Relaxed structures: Ge2BiSb3Te8

In Ge2BiSb3Te8, one Ge atom in 4 (site 2 of 2) was replaced by Ga, In or Sn. All runs used one cell of 28 atoms, in which the atoms and the lattice relaxed.

Ge2BiSb3Te8 (P1), relaxed in r2SCAN (our DFT code):
28
Lattice="0.6336 4.2722 -7.3271 -0.6129 4.3082 7.3499 14.1828 2.1752 0.2308" pbc="T T T"
Te 10.178 6.425 -5.086
Te 2.502 4.306 -4.685
Bi 8.084 4.3 -4.107
Ge 0.5 6.432 -3.622
Sb 6.032 6.426 -2.961
Te 13.03 6.462 -2.337
Te 3.765 4.302 -2.156
Te 9.952 4.259 -1.479
Te 9.962 8.549 -1.468
Te 2.032 2.196 -0.91
Te 2.042 6.486 -0.899
Sb 8.335 2.188 -0.312
Sb 8.345 6.479 -0.301
Ge 14.151 6.436 0.175
Sb 5.953 4.263 0.459
Sb 5.963 8.553 0.47
Te 12.757 4.32 1.377
Te 12.767 8.611 1.388
Te 4.308 2.184 1.707
Te 4.319 6.474 1.718
Te 9.555 6.443 2.253
Te 1.879 4.324 2.654
Bi 7.46 4.318 3.232
Ge -0.123 6.45 3.716
Sb 5.409 6.444 4.378
Te 12.407 6.48 5.001
Te 3.142 4.32 5.183
Ge 13.528 6.454 7.514

Ge2BiSb3Te8 (P1), relaxed in rev-vdW-DF2 (CP2K):
28
Lattice="0.7122 4.3407 -7.5112 -0.6347 4.528 7.6272 13.3881 2.3401 0.0888" pbc="T T T"
Te 10.03 6.51 -5.374
Te 2.242 4.609 -4.707
Bi 7.994 4.35 -4.298
Ge 0.437 6.608 -3.697
Sb 5.919 6.539 -3.147
Te 12.011 6.892 -2.427
Te 3.864 4.364 -2.165
Te 9.715 4.355 -1.59
Te 9.754 8.789 -1.532
Te 1.867 2.409 -0.919
Te 1.905 6.843 -0.861
Sb 7.841 2.3 -0.484
Sb 7.88 6.735 -0.426
Ge 13.356 6.703 0.11
Ge 13.395 11.137 0.168
Sb 5.684 4.386 0.491
Sb 5.723 8.82 0.549
Te 11.716 4.711 1.34
Te 11.754 9.146 1.398
Te 3.844 2.313 1.667
Te 3.883 6.748 1.725
Te 9.357 6.604 2.195
Te 1.568 4.702 2.862
Bi 7.32 4.443 3.272
Ge -0.237 6.702 3.872
Sb 5.245 6.632 4.422
Te 11.337 6.986 5.142
Te 3.191 4.458 5.404

Ga substituting for Ge (site 2 of 2) in Ge2BiSb3Te8 (P1), 1 in 4, relaxed in PBEsol (our DFT code):
28
Lattice="0.7212 4.1378 -7.2671 -0.6852 4.2594 7.3406 13.2962 2.1537 0.0022" pbc="T T T"
Te 9.995 6.282 -5.192
Te 2.138 4.209 -4.701
Bi 8.1 4.181 -4.157
Ge 0.379 2.072 -3.631
Ga 13.652 8.406 -3.58
Sb 5.905 6.264 -3.02
Te 11.97 6.317 -2.546
Te 3.915 4.221 -2.083
Te 9.636 4.209 -1.486
Te 9.633 8.414 -1.457
Te 1.804 2.107 -1.055
Te 1.78 6.312 -1.055
Sb 7.706 2.145 -0.505
Sb 7.802 6.351 -0.457
Ge 13.307 6.347 0.035
Sb 5.514 4.22 0.519
Sb 5.542 8.385 0.564
Te 11.683 4.243 1.112
Te 11.662 8.465 1.124
Te 3.71 2.145 1.576
Te 3.607 6.329 1.614
Te 9.416 6.335 2.132
Te 1.446 4.215 2.603
Bi 7.364 4.309 3.133
Sb 5.107 6.336 4.25
Te 11.288 6.373 4.759
Te 3.247 4.256 5.231
Ge -0.659 4.264 7.332

In substituting for Ge (site 2 of 2) in Ge2BiSb3Te8 (P1), 1 in 4, relaxed in PBEsol (our DFT code):
28
Lattice="0.6649 4.2426 -7.2759 -0.6635 4.3871 7.3605 13.1091 2.1596 0.0714" pbc="T T T"
Te 9.821 6.355 -5.176
Te 2.133 4.314 -4.656
Bi 7.864 4.3 -4.12
Ge 0.36 2.136 -3.627
In 0.346 6.443 -3.577
Sb 5.749 6.368 -3.058
Te 11.748 6.374 -2.432
Te 3.848 4.332 -2.037
Te 9.399 4.231 -1.503
Te 9.489 8.537 -1.458
Te 1.768 2.222 -0.994
Te 1.776 6.54 -0.895
Sb 7.62 2.18 -0.433
Sb 7.601 6.542 -0.411
Ge 13.084 6.451 0.104
Ge 13.095 10.776 0.151
Sb 5.525 4.227 0.48
Sb 5.484 8.579 0.512
Te 11.454 4.338 1.104
Te 11.46 8.655 1.221
Te 3.668 2.232 1.619
Te 3.741 6.523 1.676
Te 9.141 6.437 2.11
Te 1.46 4.454 2.655
Bi 7.23 4.378 3.217
Sb 5.094 6.434 4.294
Te 11.091 6.543 4.87
Te 3.159 4.392 5.271

In substituting for Ge (site 2 of 2) in Ge2BiSb3Te8 (P1), 1 in 4, relaxed in rev-vdW-DF2 (CP2K):
28
Lattice="0.671 4.3716 -7.4735 -0.6248 4.5898 7.6049 13.3353 2.3105 0.1327" pbc="T T T"
Te 9.999 6.512 -5.326
Te 2.223 4.602 -4.675
Bi 7.955 4.398 -4.21
Ge 0.371 2.208 -3.711
Sb 5.872 6.579 -3.123
Te 11.908 6.832 -2.355
Te 3.879 4.438 -2.111
Te 9.61 4.37 -1.55
Te 9.65 8.856 -1.473
Te 1.852 2.408 -0.926
Te 1.867 6.898 -0.843
Sb 7.782 2.316 -0.444
Sb 7.775 6.808 -0.382
Ge 13.288 6.673 0.14
Ge 13.321 11.226 0.222
Sb 5.647 4.397 0.517
Sb 5.674 8.882 0.572
Te 11.639 4.678 1.289
Te 11.678 9.178 1.417
Te 3.809 2.349 1.703
Te 3.866 6.818 1.76
Te 9.281 6.669 2.204
Te 1.539 4.75 2.872
Bi 7.319 4.506 3.299
In -0.268 2.349 3.84
Sb 5.251 6.665 4.426
Te 11.351 6.901 5.116
Te 3.204 4.539 5.448

Sn substituting for Ge (site 2 of 2) in Ge2BiSb3Te8 (P1), 1 in 4, relaxed in PBEsol (our DFT code):
28
Lattice="0.6926 4.2329 -7.2986 -0.6799 4.3584 7.3728 13.1935 2.1673 0.0336" pbc="T T T"
Te 9.887 6.321 -5.241
Te 2.184 4.283 -4.686
Bi 7.942 4.3 -4.161
Ge 0.367 2.123 -3.637
Sn 0.374 6.424 -3.594
Sb 5.8 6.357 -3.088
Te 11.801 6.355 -2.471
Te 3.914 4.325 -2.054
Te 9.476 4.198 -1.532
Te 9.531 8.484 -1.479
Te 1.785 2.218 -0.995
Te 1.823 6.514 -0.891
Sb 7.637 2.202 -0.477
Sb 7.646 6.515 -0.445
Ge 13.172 6.444 0.06
Ge 0.014 8.581 0.075
Sb 5.541 4.218 0.481
Sb 5.541 8.535 0.498
Te 11.513 4.32 1.06
Te 11.565 8.622 1.187
Te 3.682 2.244 1.595
Te 3.737 6.54 1.65
Te 9.206 6.403 2.088
Te 1.492 4.465 2.644
Bi 7.294 4.359 3.196
Sb 5.129 6.404 4.267
Te 11.132 6.537 4.862
Te 3.198 4.397 5.264

Sn substituting for Ge (site 2 of 2) in Ge2BiSb3Te8 (P1), 1 in 4, relaxed in r2SCAN (our DFT code):
28
Lattice="0.6411 4.2943 -7.3406 -0.5863 4.4093 7.4122 14.0085 2.2575 0.2382" pbc="T T T"
Te 10.117 6.475 -5.117
Te 2.463 4.372 -4.654
Bi 8.127 4.332 -4.112
Ge 0.458 2.185 -3.642
Sb 6.029 6.457 -2.963
Te 12.753 6.551 -2.287
Te 3.73 4.303 -2.094
Te 9.87 4.245 -1.486
Te 9.858 8.631 -1.438
Te 1.997 2.319 -0.9
Te 2.037 6.698 -0.813
Sb 8.182 2.276 -0.308
Sb 8.237 6.623 -0.275
Ge 13.946 6.554 0.182
Ge 13.975 10.889 0.255
Sb 5.93 4.306 0.47
Sb 5.996 8.646 0.501
Te 12.48 4.501 1.307
Te 12.58 8.834 1.431
Te 4.326 2.282 1.728
Te 4.321 6.657 1.768
Te 9.506 6.499 2.256
Te 1.896 4.516 2.733
Bi 7.398 4.377 3.304
Sn -0.148 2.246 3.731
Sb 5.418 6.54 4.418
Te 12.16 6.729 5.105
Te 3.249 4.413 5.24

Sn substituting for Ge (site 2 of 2) in Ge2BiSb3Te8 (P1), 1 in 4, relaxed in rev-vdW-DF2 (CP2K):
28
Lattice="0.6958 4.3779 -7.5292 -0.6327 4.5463 7.633 13.4181 2.3281 0.1002" pbc="T T T"
Te 10.043 6.53 -5.394
Te 2.287 4.552 -4.746
Bi 8.024 4.402 -4.296
Ge 0.396 2.225 -3.756
Sb 5.912 6.564 -3.16
Te 11.97 6.825 -2.405
Te 3.865 4.391 -2.151
Te 9.692 4.368 -1.591
Te 9.714 8.828 -1.524
Te 1.87 2.418 -0.929
Te 1.929 6.884 -0.837
Sb 7.844 2.315 -0.482
Sb 7.861 6.787 -0.423
Ge 13.367 6.702 0.093
Ge 13.394 11.164 0.173
Sb 5.677 4.398 0.497
Sb 5.741 8.869 0.541
Te 11.701 4.693 1.257
Te 11.775 9.15 1.393
Te 3.867 2.347 1.684
Te 3.921 6.81 1.73
Te 9.342 6.618 2.189
Te 1.613 4.756 2.855
Bi 7.333 4.459 3.285
Sn -0.266 2.334 3.853
Sb 5.277 6.655 4.428
Te 11.347 6.971 5.147
Te 3.243 4.516 5.425
